Relaxed structures: InTe

One point defect at a time was put into a sheet of InTe: Te vacancy; In vacancy. The perfect cell has 36 atoms. Its lattice was held, and the atoms relaxed.

A sheet of InTe, relaxed in PBEsol (Quantum ESPRESSO):
36
Lattice="12.8347 0 0 -6.4173 11.1151 0 0 0 18.5863" pbc="T T F"
Te 0 0 6.514
Te 4.278 0 6.514
Te 8.556 0 6.514
Te -2.139 3.705 6.514
Te 2.139 3.705 6.514
Te 6.417 3.705 6.514
Te -4.278 7.41 6.514
Te 0 7.41 6.514
Te 4.278 7.41 6.514
In 0 2.47 7.908
In 4.278 2.47 7.908
In 8.556 2.47 7.908
In -2.139 6.175 7.908
In 2.139 6.175 7.908
In 6.417 6.175 7.908
In -4.278 9.88 7.908
In 0 9.88 7.908
In 4.278 9.88 7.908
In 0 2.47 10.674
In 4.278 2.47 10.674
In 8.556 2.47 10.674
In -2.139 6.175 10.674
In 2.139 6.175 10.674
In 6.417 6.175 10.674
In -4.278 9.88 10.674
In 0 9.88 10.674
In 4.278 9.88 10.674
Te 0 0 12.069
Te 4.278 0 12.069
Te 8.556 0 12.069
Te -2.139 3.705 12.069
Te 2.139 3.705 12.069
Te 6.417 3.705 12.069
Te -4.278 7.41 12.069
Te 0 7.41 12.069
Te 4.278 7.41 12.069

A neutral Te vacancy in a sheet of InTe, 36-atom cell, relaxed in PBEsol (Quantum ESPRESSO):
35
Lattice="12.8347 0 0 -6.4173 11.1151 0 0 0 18.5863" pbc="T T F"
Te 0 0 6.219
Te 6.417 3.705 6.475
Te 4.27 0.008 6.579
Te 8.564 0.008 6.579
Te 2.142 3.694 6.579
Te 10.692 3.694 6.579
Te 0 7.41 6.552
Te 4.289 7.413 6.579
Te 8.545 7.413 6.579
In 0 2.328 7.85
In -4.401 9.951 7.85
In 4.401 9.951 7.85
In 4.321 2.495 7.95
In 8.513 2.495 7.95
In 6.417 6.125 7.95
In -2.136 6.177 7.948
In 2.136 6.177 7.948
In 0 9.877 7.948
In 0 1.994 10.644
In -4.691 10.118 10.644
In 4.691 10.118 10.644
In 4.302 2.484 10.714
In 8.533 2.484 10.714
In 6.417 6.148 10.714
In -2.133 6.179 10.715
In 2.133 6.179 10.715
In 0 9.873 10.715
Te -2.033 3.589 11.988
Te 2.033 3.589 11.988
Te -4.326 7.56 11.988
Te 4.326 7.56 11.988
Te -2.293 11.081 11.988
Te 2.293 11.081 11.988
Te 0 7.41 12.121
Te 6.417 3.705 12.161

A neutral In vacancy in a sheet of InTe, 36-atom cell, spin-polarized, relaxed in PBEsol (Quantum ESPRESSO):
35
Lattice="12.8347 0 0 -6.4173 11.1151 0 0 0 18.5863" pbc="T T F"
Te 6.417 3.721 6.45
Te 4.292 7.402 6.45
Te 8.542 7.402 6.45
Te 0 7.417 6.471
Te -2.133 11.112 6.471
Te 2.133 11.112 6.471
Te 0 0.338 7.028
Te -1.846 3.536 7.028
Te 1.846 3.536 7.028
In 4.307 2.464 7.866
In 8.528 2.464 7.866
In -2.148 6.203 7.866
In 2.148 6.203 7.866
In 6.417 6.175 7.862
In -4.258 9.859 7.866
In 0 9.88 7.864
In 4.258 9.859 7.866
In 0 2.47 9.251
In 4.307 2.464 10.637
In 8.528 2.464 10.637
In -2.148 6.203 10.637
In 2.148 6.203 10.637
In 6.417 6.175 10.641
In -4.258 9.859 10.637
In 0 9.88 10.64
In 4.258 9.859 10.637
Te 0 0.338 11.474
Te -1.846 3.536 11.474
Te 1.846 3.536 11.474
Te 0 7.417 12.032
Te -2.134 11.112 12.032
Te 2.134 11.112 12.032
Te 6.417 3.721 12.053
Te 4.292 7.402 12.053
Te 8.542 7.402 12.053
